Relaxed structures: La4NiIn3

In La4NiIn3, every Ni atom was replaced by Cu, Ir or Pt. Each began in the structure of La4NiIn3, and the atoms and the lattice relaxed within its symmetry.

La4NiIn3 (Pmm2), relaxed in vdW-DF2 (VASP):
{"group": "Pmm2", "cell": {"a": 4.746, "b": 4.79, "c": 11.613}, "sites": [["In", "1b", 0, 0.5, 0.6003], ["In", "1c", 0.5, 0, 0.254], ["In", "1d", 0.5, 0.5, 0.0841], ["La", "1a", 0, 0, 0.9898], ["La", "1b", 0, 0.5, 0.3089], ["La", "1c", 0.5, 0, 0.5569], ["La", "1d", 0.5, 0.5, 0.8049], ["Ni", "1a", 0, 0, 0.742]]}

La4NiIn3 (Pmm2), relaxed in HSE12s (our DFT code):
{"group": "Pmm2", "cell": {"a": 4.63, "b": 4.687, "c": 11.267}, "sites": [["In", "1b", 0, 0.5, 0.7546], ["In", "1c", 0.5, 0, 0.3886], ["In", "1d", 0.5, 0.5, 0.9121], ["La", "1a", 0, 0, 0.0175], ["La", "1b", 0, 0.5, 0.4456], ["La", "1c", 0.5, 0, 0.6867], ["La", "1d", 0.5, 0.5, 0.1924], ["Ni", "1a", 0, 0, 0.2616]]}

La4CuIn3 (Pmm2), relaxed in PBEsol (our DFT code):
{"group": "Pmm2", "cell": {"a": 4.519, "b": 4.668, "c": 11.2}, "sites": [["Cu", "1a", 0, 0, 0.2674], ["In", "1b", 0, 0.5, 0.7515], ["In", "1c", 0.5, 0, 0.3947], ["In", "1d", 0.5, 0.5, 0.912], ["La", "1a", 0, 0, 0.0022], ["La", "1b", 0, 0.5, 0.4508], ["La", "1c", 0.5, 0, 0.6868], ["La", "1d", 0.5, 0.5, 0.1938]]}

La4CuIn3 (Pmm2), relaxed in r2SCAN+rVV10 (our DFT code):
{"group": "Pmm2", "cell": {"a": 4.568, "b": 4.765, "c": 11.22}, "sites": [["Cu", "1a", 0, 0, 0.268], ["In", "1b", 0, 0.5, 0.752], ["In", "1c", 0.5, 0, 0.3937], ["In", "1d", 0.5, 0.5, 0.9118], ["La", "1a", 0, 0, 0.0008], ["La", "1b", 0, 0.5, 0.449], ["La", "1c", 0.5, 0, 0.6884], ["La", "1d", 0.5, 0.5, 0.1954]]}

La4CuIn3 (Pmm2), relaxed in HSE12s (our DFT code):
{"group": "Pmm2", "cell": {"a": 4.614, "b": 4.77, "c": 11.489}, "sites": [["Cu", "1a", 0, 0, 0.2698], ["In", "1b", 0, 0.5, 0.7532], ["In", "1c", 0.5, 0, 0.3941], ["In", "1d", 0.5, 0.5, 0.9113], ["La", "1a", 0, 0, 0.992], ["La", "1b", 0, 0.5, 0.4564], ["La", "1c", 0.5, 0, 0.6877], ["La", "1d", 0.5, 0.5, 0.1946]]}

La4IrIn3 (Pmm2), relaxed in PBEsol (our DFT code):
{"group": "Pmm2", "cell": {"a": 4.318, "b": 4.714, "c": 11.443}, "sites": [["In", "1b", 0, 0.5, 0.602], ["In", "1c", 0.5, 0, 0.2427], ["In", "1d", 0.5, 0.5, 0.088], ["Ir", "1a", 0, 0, 0.7409], ["La", "1a", 0, 0, 0.9856], ["La", "1b", 0, 0.5, 0.3173], ["La", "1c", 0.5, 0, 0.5554], ["La", "1d", 0.5, 0.5, 0.809]]}

La4IrIn3 (Pmm2), relaxed in r2SCAN+rVV10 (our DFT code):
{"group": "Pmm2", "cell": {"a": 4.533, "b": 4.682, "c": 11.334}, "sites": [["In", "1b", 0, 0.5, 0.6023], ["In", "1c", 0.5, 0, 0.2444], ["In", "1d", 0.5, 0.5, 0.0875], ["Ir", "1a", 0, 0, 0.7458], ["La", "1a", 0, 0, 0.988], ["La", "1b", 0, 0.5, 0.3122], ["La", "1c", 0.5, 0, 0.5552], ["La", "1d", 0.5, 0.5, 0.8054]]}

La4IrIn3 (Pmm2), relaxed in HSE12s (our DFT code):
{"group": "Pmm2", "cell": {"a": 4.493, "b": 4.749, "c": 11.496}, "sites": [["In", "1b", 0, 0.5, 0.6052], ["In", "1c", 0.5, 0, 0.2422], ["In", "1d", 0.5, 0.5, 0.0875], ["Ir", "1a", 0, 0, 0.7416], ["La", "1a", 0, 0, 0.9848], ["La", "1b", 0, 0.5, 0.315], ["La", "1c", 0.5, 0, 0.5575], ["La", "1d", 0.5, 0.5, 0.807]]}

La4PtIn3 (Pmm2), relaxed in PBEsol (our DFT code):
{"group": "Pmm2", "cell": {"a": 4.495, "b": 4.627, "c": 11.352}, "sites": [["In", "1b", 0, 0.5, 0.5988], ["In", "1c", 0.5, 0, 0.2449], ["In", "1d", 0.5, 0.5, 0.0876], ["La", "1a", 0, 0, 0.996], ["La", "1b", 0, 0.5, 0.3139], ["La", "1c", 0.5, 0, 0.5499], ["La", "1d", 0.5, 0.5, 0.8067], ["Pt", "1a", 0, 0, 0.7433]]}

La4PtIn3 (Pmm2), relaxed in vdW-DF2 (VASP):
{"group": "Pmm2", "cell": {"a": 4.602, "b": 4.874, "c": 11.989}, "sites": [["In", "1b", 0, 0.5, 0.5855], ["In", "1c", 0.5, 0, 0.2515], ["In", "1d", 0.5, 0.5, 0.0824], ["La", "1a", 0, 0, 0.0057], ["La", "1b", 0, 0.5, 0.3069], ["La", "1c", 0.5, 0, 0.5518], ["La", "1d", 0.5, 0.5, 0.8018], ["Pt", "1a", 0, 0, 0.7554]]}

La4PtIn3 (Pmm2), relaxed in r2SCAN+rVV10 (our DFT code):
{"group": "Pmm2", "cell": {"a": 4.613, "b": 4.646, "c": 11.355}, "sites": [["In", "1b", 0, 0.5, 0.5994], ["In", "1c", 0.5, 0, 0.2447], ["In", "1d", 0.5, 0.5, 0.0872], ["La", "1a", 0, 0, 0.998], ["La", "1b", 0, 0.5, 0.3114], ["La", "1c", 0.5, 0, 0.5508], ["La", "1d", 0.5, 0.5, 0.8049], ["Pt", "1a", 0, 0, 0.7445]]}

La4PtIn3 (Pmm2), relaxed in HSE06 (our DFT code):
{"group": "Pmm2", "cell": {"a": 4.646, "b": 4.671, "c": 11.403}, "sites": [["In", "1b", 0, 0.5, 0.6017], ["In", "1c", 0.5, 0, 0.2444], ["In", "1d", 0.5, 0.5, 0.0874], ["La", "1a", 0, 0, 0.9967], ["La", "1b", 0, 0.5, 0.3117], ["La", "1c", 0.5, 0, 0.5507], ["La", "1d", 0.5, 0.5, 0.8055], ["Pt", "1a", 0, 0, 0.7428]]}

La4PtIn3 (Pmm2), relaxed in HSE12s (our DFT code):
{"group": "Pmm2", "cell": {"a": 4.646, "b": 4.678, "c": 11.446}, "sites": [["In", "1b", 0, 0.5, 0.6023], ["In", "1c", 0.5, 0, 0.2441], ["In", "1d", 0.5, 0.5, 0.0878], ["La", "1a", 0, 0, 0.9965], ["La", "1b", 0, 0.5, 0.3122], ["La", "1c", 0.5, 0, 0.5502], ["La", "1d", 0.5, 0.5, 0.8059], ["Pt", "1a", 0, 0, 0.7419]]}

La4PtIn3 (Pmm2), held on the lattice of La4NiIn3, relaxed in r2SCAN (our DFT code):
{"group": "Pmm2", "cell": {"a": 4.617, "b": 4.731, "c": 11.121}, "sites": [["In", "1b", 0, 0.5, 0.7534], ["In", "1c", 0.5, 0, 0.4006], ["In", "1d", 0.5, 0.5, 0.9129], ["La", "1a", 0, 0, 0.0002], ["La", "1b", 0, 0.5, 0.4486], ["La", "1c", 0.5, 0, 0.6913], ["La", "1d", 0.5, 0.5, 0.1974], ["Pt", "1a", 0, 0, 0.2546]]}

La4PtIn3 (Pmm2), held on the lattice of La4NiIn3, relaxed in PBEsol (our DFT code):
{"group": "Pmm2", "cell": {"a": 4.557, "b": 4.586, "c": 11.064}, "sites": [["In", "1b", 0, 0.5, 0.7526], ["In", "1c", 0.5, 0, 0.4026], ["In", "1d", 0.5, 0.5, 0.9127], ["La", "1a", 0, 0, 0.0011], ["La", "1b", 0, 0.5, 0.4503], ["La", "1c", 0.5, 0, 0.6892], ["La", "1d", 0.5, 0.5, 0.1953], ["Pt", "1a", 0, 0, 0.2552]]}

La4PtIn3 (Pmm2), held on the lattice of La4NiIn3, relaxed in r2SCAN+rVV10 (our DFT code):
{"group": "Pmm2", "cell": {"a": 4.591, "b": 4.696, "c": 11.075}, "sites": [["In", "1b", 0, 0.5, 0.7533], ["In", "1c", 0.5, 0, 0.4012], ["In", "1d", 0.5, 0.5, 0.9128], ["La", "1a", 0, 0, 0], ["La", "1b", 0, 0.5, 0.4493], ["La", "1c", 0.5, 0, 0.6908], ["La", "1d", 0.5, 0.5, 0.197], ["Pt", "1a", 0, 0, 0.2546]]}

La4PtIn3 (Pmm2), held on the lattice of La4NiIn3, relaxed in HSE12s (our DFT code):
{"group": "Pmm2", "cell": {"a": 4.63, "b": 4.687, "c": 11.267}, "sites": [["In", "1b", 0, 0.5, 0.7547], ["In", "1c", 0.5, 0, 0.3982], ["In", "1d", 0.5, 0.5, 0.9121], ["La", "1a", 0, 0, 0.0024], ["La", "1b", 0, 0.5, 0.4509], ["La", "1c", 0.5, 0, 0.6887], ["La", "1d", 0.5, 0.5, 0.1948], ["Pt", "1a", 0, 0, 0.2573]]}
